Relaxed structures: Nb5C2

One point defect at a time was put into Nb5C2: Nb vacancy (site 1 of 3); Nb vacancy (site 2 of 3). The perfect cell has 28 atoms. Its lattice was held, and the atoms relaxed.

Nb5C2 (P-1), relaxed in r2SCAN:
{"group": "P-1", "cell": {"a": 5.478, "b": 5.717, "c": 7.461, "alpha": 106.32, "beta": 111.54, "gamma": 90.0}, "sites": [["C", "2i", 0.1014, 0.2113, 0.6997], ["C", "2i", 0.402, 0.2889, 0.3004], ["Nb", "2i", 0.1024, 0.2498, 0.0001], ["Nb", "2i", 0.1065, 0.1535, 0.4009], ["Nb", "2i", 0.2945, 0.6535, 0.4007], ["Nb", "2i", 0.3018, 0.5811, 0.7964], ["Nb", "2i", 0.4936, 0.0805, 0.7959]]}

Nb5C2 (P-1), relaxed in PBEsol:
{"group": "P-1", "cell": {"a": 5.419, "b": 5.686, "c": 7.387, "alpha": 105.99, "beta": 111.52, "gamma": 90.0}, "sites": [["C", "2i", 0.1011, 0.7095, 0.7002], ["C", "2i", 0.4006, 0.7904, 0.2998], ["Nb", "2i", 0.098, 0.7501, 0.9999], ["Nb", "2i", 0.1064, 0.6548, 0.4011], ["Nb", "2i", 0.2946, 0.1548, 0.4013], ["Nb", "2i", 0.3049, 0.0768, 0.7977], ["Nb", "2i", 0.4933, 0.5771, 0.7979]]}

A neutral Nb vacancy (site 1 of 3) in Nb5C2 (P-1), 28-atom cell, relaxed in r2SCAN:
27
Lattice="6.9397 -2.7389 -0.0128 -1.717 5.4777 5.4535 -1.717 -5.4777 5.4535" pbc="T T T"
Nb -0.394 -0.531 1.285
C 1.608 -1.384 1.576
Nb 3.576 -2.199 1.94
Nb 4.539 -4.99 3.121
Nb 4.529 0.441 3.135
Nb 1.589 -0.486 3.56
C 3.671 -1.391 3.924
C 0.728 -4.11 4.33
C 0.679 1.358 4.258
Nb 2.724 -3.244 4.613
Nb 2.757 2.241 4.605
Nb -0.177 -2.261 5.045
Nb -0.138 3.197 5.054
Nb 3.673 -5.96 5.822
Nb 3.685 -0.533 5.869
Nb 0.809 0.557 6.233
Nb 0.813 -4.968 6.309
C 2.774 -4.113 6.613
C 2.788 1.401 6.614
Nb 4.755 -3.259 6.87
C -0.155 -1.324 6.989
Nb 1.825 -2.214 7.311
Nb -1.062 -3.267 7.753
Nb -1.012 2.256 7.799
Nb -0.079 -0.516 9.004
C 1.92 -1.365 9.282
Nb -3 0.522 9.528

A neutral Nb vacancy (site 1 of 3) in Nb5C2 (P-1), 28-atom cell, relaxed in PBEsol:
27
Lattice="6.8719 -2.7097 0.0042 -1.687 5.4195 5.4302 -1.687 -5.4195 5.4302" pbc="T T T"
Nb -0.394 -0.514 1.286
C 1.59 -1.368 1.582
Nb 3.55 -2.182 1.93
Nb 4.521 -4.937 3.104
Nb 4.515 0.437 3.122
Nb 1.592 -0.487 3.556
C 3.653 -1.376 3.904
C 0.667 1.336 4.25
C 0.729 -4.063 4.327
Nb 2.713 -3.21 4.6
Nb 2.726 2.211 4.583
Nb -0.183 -2.232 5.039
Nb -0.145 3.16 5.049
Nb 3.671 -5.893 5.798
Nb 3.678 -0.517 5.838
Nb 0.805 0.544 6.22
Nb 0.822 -4.915 6.294
C 2.772 -4.066 6.589
C 2.773 1.378 6.577
Nb 4.731 -3.206 6.858
C -0.138 -1.318 6.985
Nb 1.827 -2.192 7.287
Nb -1.048 -3.223 7.737
Nb -1.003 2.236 7.785
Nb -0.047 -0.508 8.982
C 1.934 -1.353 9.25
Nb -2.946 0.499 9.496

A neutral Nb vacancy (site 2 of 3) in Nb5C2 (P-1), 28-atom cell, relaxed in r2SCAN:
27
Lattice="6.9397 -2.7389 -0.0128 -1.717 5.4777 5.4535 -1.717 -5.4777 5.4535" pbc="T T T"
Nb 6.485 -3.321 1.322
C 1.572 -1.31 1.602
Nb 3.564 -2.194 1.877
Nb 4.524 -4.945 3.131
Nb 4.477 0.552 3.203
Nb 1.636 -0.509 3.599
C 3.615 -1.372 3.879
Nb -1.254 0.614 4.055
C 0.729 -4.086 4.298
C 0.709 1.392 4.285
Nb 2.726 -3.274 4.63
Nb 2.649 2.223 4.582
Nb -0.133 3.256 5.022
Nb -0.236 -2.214 5.063
Nb 3.783 -6.053 5.86
Nb 3.651 -0.544 5.883
Nb 0.822 -4.943 6.269
Nb 0.815 0.536 6.321
C 2.834 -4.17 6.624
C 2.772 1.377 6.566
Nb -2.098 -0.594 6.801
C -0.145 -1.447 7.055
Nb 1.85 -2.229 7.331
Nb -1.012 2.225 7.73
Nb -0.065 -0.521 8.977
C 1.905 -1.362 9.317
Nb 3.943 -2.18 9.479

A neutral Nb vacancy (site 2 of 3) in Nb5C2 (P-1), 28-atom cell, relaxed in PBEsol:
27
Lattice="6.8719 -2.7097 0.0042 -1.687 5.4195 5.4302 -1.687 -5.4195 5.4302" pbc="T T T"
Nb 6.428 -3.261 1.336
C 1.555 -1.31 1.595
Nb 3.53 -2.173 1.868
Nb 4.511 -4.896 3.119
Nb 4.449 0.533 3.177
Nb 1.622 -0.506 3.589
C 3.587 -1.361 3.862
Nb -1.24 0.59 4.036
C 0.728 -4.048 4.295
C 0.709 1.38 4.265
Nb 2.707 -3.237 4.615
Nb 2.642 2.202 4.566
Nb -0.142 3.218 5.008
Nb -0.227 -2.204 5.068
Nb 3.776 -5.973 5.855
Nb 3.649 -0.528 5.852
Nb 0.813 -4.885 6.267
Nb 0.818 0.529 6.3
C 2.766 1.362 6.542
C 2.816 -4.116 6.595
Nb -2.064 -0.581 6.783
C -0.124 -1.425 7.044
Nb 1.856 -2.206 7.309
Nb -1 2.209 7.721
Nb -0.035 -0.51 8.959
C 1.923 -1.343 9.291
Nb 3.929 -2.175 9.46
